Relaxed structures: Y3IrAl3SnGe

One point defect at a time was put into Y3IrAl3SnGe: Ge-on-Al antisite; Ir-on-Al antisite; Y vacancy. The perfect cell has 27 atoms. Its lattice was held, and the atoms relaxed.

Y3IrAl3SnGe (P3), relaxed in r2SCAN:
{"group": "P3", "cell": {"a": 7.11, "c": 4.264}, "sites": [["Al", "3d", 0.2245, 0.0045, 0.5001], ["Ge", "1c", "2/3", "1/3", 0.5], ["Ir", "1a", 0, 0, 0.0002], ["Sn", "1b", "1/3", "2/3", 0.4999], ["Y", "3d", 0.4109, 0.4003, 0.9999]]}

Y3IrAl3SnGe (P3), relaxed in PBEsol:
{"group": "P3", "cell": {"a": 7.051, "c": 4.229}, "sites": [["Al", "3d", 0.2275, 0.0056, 0.5001], ["Ge", "1c", "2/3", "1/3", 0.5], ["Ir", "1a", 0, 0, 0.0002], ["Sn", "1b", "1/3", "2/3", 0.5], ["Y", "3d", 0.4117, 0.401, 0.9999]]}

A neutral Ge-on-Al antisite in Y3IrAl3SnGe (P3), 27-atom cell, relaxed in r2SCAN:
27
Lattice="3.5548 -6.1571 -4.264 -7.1096 0 -4.264 3.5548 6.1571 -4.264" pbc="T T T"
Al -0.756 -1.381 -10.67
Al 1.589 0.015 -10.657
Al -0.807 1.348 -10.665
Ir 0.017 0.038 -8.55
Y 1.5 2.472 -8.554
Y -2.053 -3.706 -8.506
Y 1.361 -2.529 -8.483
Y -2.879 0.068 -8.506
Y 4.232 0.054 -8.515
Y -2.161 3.626 -8.52
Ir -3.549 6.153 -8.524
Ge 0.019 -4.24 -6.402
Sn -3.612 -2.069 -6.418
Sn 3.562 -2.053 -6.383
Ge -0.78 -1.332 -6.405
Al 1.61 0.07 -6.396
Al -0.813 1.389 -6.392
Ge -3.553 2.067 -6.388
Ge 3.562 2.067 -6.398
Sn 0.001 4.109 -6.389
Y 1.345 -2.526 -4.317
Y -2.876 0.041 -4.299
Y 1.5 2.475 -4.262
Ir 0.016 0.032 -4.245
Al -0.763 -1.392 -2.113
Al 1.566 0.027 -2.134
Al -0.831 1.333 -2.129

A neutral Ge-on-Al antisite in Y3IrAl3SnGe (P3), 27-atom cell, relaxed in PBEsol:
27
Lattice="3.5254 -6.1061 -4.2285 -7.0507 0 -4.2285 3.5254 6.1061 -4.2285" pbc="T T T"
Al -0.759 -1.389 -10.582
Al 1.586 0.024 -10.569
Al -0.819 1.348 -10.573
Ir 0.011 0.026 -8.469
Y 1.488 2.454 -8.475
Y -2.036 -3.665 -8.442
Y 1.356 -2.513 -8.424
Y -2.861 0.064 -8.441
Y 4.191 0.061 -8.446
Y -2.144 3.593 -8.448
Sn -3.572 -2.049 -6.358
Ge 0.011 -4.167 -6.348
Sn 3.531 -2.036 -6.336
Ge -0.765 -1.372 -6.35
Al 1.612 0.069 -6.343
Al -0.819 1.385 -6.34
Ge -3.526 2.046 -6.338
Ge 3.534 2.049 -6.343
Sn 0.002 4.078 -6.335
Y 1.347 -2.511 -4.27
Y -2.861 0.048 -4.256
Ir -7.045 0 -4.225
Ir 0.009 0.019 -4.219
Y 1.49 2.455 -4.227
Al -0.759 -1.395 -2.096
Al 1.575 0.039 -2.116
Al -0.828 1.34 -2.115

A neutral Ir-on-Al antisite in Y3IrAl3SnGe (P3), 27-atom cell, relaxed in r2SCAN:
27
Lattice="3.5548 -6.1571 -4.264 -7.1096 0 -4.264 3.5548 6.1571 -4.264" pbc="T T T"
Al -0.74 -1.325 -10.683
Al 1.618 0.068 -10.68
Al -0.805 1.413 -10.691
Ir 0.059 0.124 -8.665
Ir -3.548 -6.153 -8.524
Y -2.025 -3.639 -8.5
Y 1.32 -2.508 -8.459
Y -2.849 0.029 -8.501
Y 4.186 0.085 -8.519
Y 1.52 2.518 -8.53
Y -2.129 3.603 -8.521
Ge -0.016 -4.1 -6.397
Sn -3.559 -2.039 -6.412
Sn 3.574 -2.042 -6.393
Ir -0.832 -1.601 -6.424
Al 1.392 -0.164 -6.405
Al -0.873 1.112 -6.396
Ge -3.538 2.045 -6.383
Ge 3.6 2.097 -6.398
Sn -0.006 4.108 -6.373
Y 1.302 -2.48 -4.339
Y -2.833 0.008 -4.292
Y 1.521 2.471 -4.287
Ir 0.06 0.128 -4.139
Al -0.751 -1.353 -2.095
Al 1.607 0.054 -2.107
Al -0.811 1.383 -2.105

A neutral Ir-on-Al antisite in Y3IrAl3SnGe (P3), 27-atom cell, relaxed in PBEsol:
27
Lattice="3.5254 -6.1061 -4.2285 -7.0507 0 -4.2285 3.5254 6.1061 -4.2285" pbc="T T T"
Al -0.738 -1.346 -10.589
Al 1.616 0.067 -10.593
Al -0.813 1.401 -10.605
Ir 0.055 0.113 -8.578
Y 4.153 0.079 -8.456
Y 1.507 2.495 -8.463
Y -2.117 3.569 -8.458
Y -2.01 -3.614 -8.434
Y 1.317 -2.489 -8.386
Y -2.831 0.037 -8.43
Sn -3.523 -2.021 -6.36
Ir -0.814 -1.567 -6.369
Ge -0.018 -4.055 -6.345
Sn 3.547 -2.023 -6.337
Al 1.433 -0.119 -6.348
Al -0.873 1.149 -6.34
Ge -3.508 2.035 -6.327
Ge 3.552 2.058 -6.347
Sn -0.013 4.057 -6.322
Y 1.3 -2.47 -4.299
Y -2.824 0.013 -4.252
Ir -7.045 0 -4.226
Y 1.511 2.454 -4.241
Ir 0.054 0.114 -4.116
Al -0.754 -1.368 -2.084
Al 1.606 0.055 -2.089
Al -0.822 1.379 -2.088

A neutral Y vacancy in Y3IrAl3SnGe (P3), 27-atom cell, relaxed in r2SCAN:
26
Lattice="3.5548 -6.1571 -4.264 -7.1096 0 -4.264 3.5548 6.1571 -4.264" pbc="T T T"
Al -0.794 1.343 -10.686
Al -0.727 -1.403 -10.578
Al 1.585 0.031 -10.592
Y -1.975 -3.64 -8.554
Y -2.908 0.048 -8.547
Ir -0.068 0.12 -8.532
Y 4.194 0.051 -8.535
Y 1.5 2.514 -8.503
Y -2.147 3.602 -8.522
Sn 3.498 -2.076 -6.472
Al -0.71 -1.401 -6.483
Al 1.563 0.011 -6.461
Ge 0.01 -4.103 -6.403
Sn -3.539 -2.045 -6.394
Al -0.835 1.354 -6.358
Ge -3.544 2.036 -6.39
Ge 3.549 2.056 -6.393
Sn -0.078 4.089 -6.308
Y 1.412 -2.565 -4.266
Ir 0.018 -0.05 -4.273
Ir -7.091 -0.005 -4.262
Y 1.49 2.461 -4.257
Y -2.886 0.092 -4.239
Al -0.783 -1.377 -2.132
Al 1.581 0.029 -2.139
Al -0.813 1.362 -2.147

A neutral Y vacancy in Y3IrAl3SnGe (P3), 27-atom cell, relaxed in PBEsol:
26
Lattice="3.5254 -6.1061 -4.2285 -7.0507 0 -4.2285 3.5254 6.1061 -4.2285" pbc="T T T"
Al -0.807 1.349 -10.599
Al -0.727 -1.405 -10.498
Al 1.586 0.05 -10.513
Y -1.968 -3.61 -8.489
Y -2.889 0.045 -8.478
Ir -0.064 0.118 -8.46
Y 4.162 0.063 -8.469
Y -2.123 3.562 -8.456
Y 1.493 2.501 -8.429
Ge 0.015 -4.059 -6.365
Sn 3.456 -2.057 -6.437
Al -0.703 -1.408 -6.43
Al 1.568 0.029 -6.401
Sn -3.505 -2.03 -6.342
Al -0.845 1.349 -6.298
Ge -3.503 2.022 -6.324
Ge 3.522 2.036 -6.34
Sn -0.092 4.048 -6.237
Y 1.403 -2.547 -4.227
Ir 0.016 -0.051 -4.235
Ir -7.031 -0.005 -4.225
Y -2.872 0.077 -4.199
Y 1.494 2.439 -4.218
Al -0.782 -1.388 -2.107
Al 1.587 0.03 -2.119
Al -0.817 1.355 -2.132
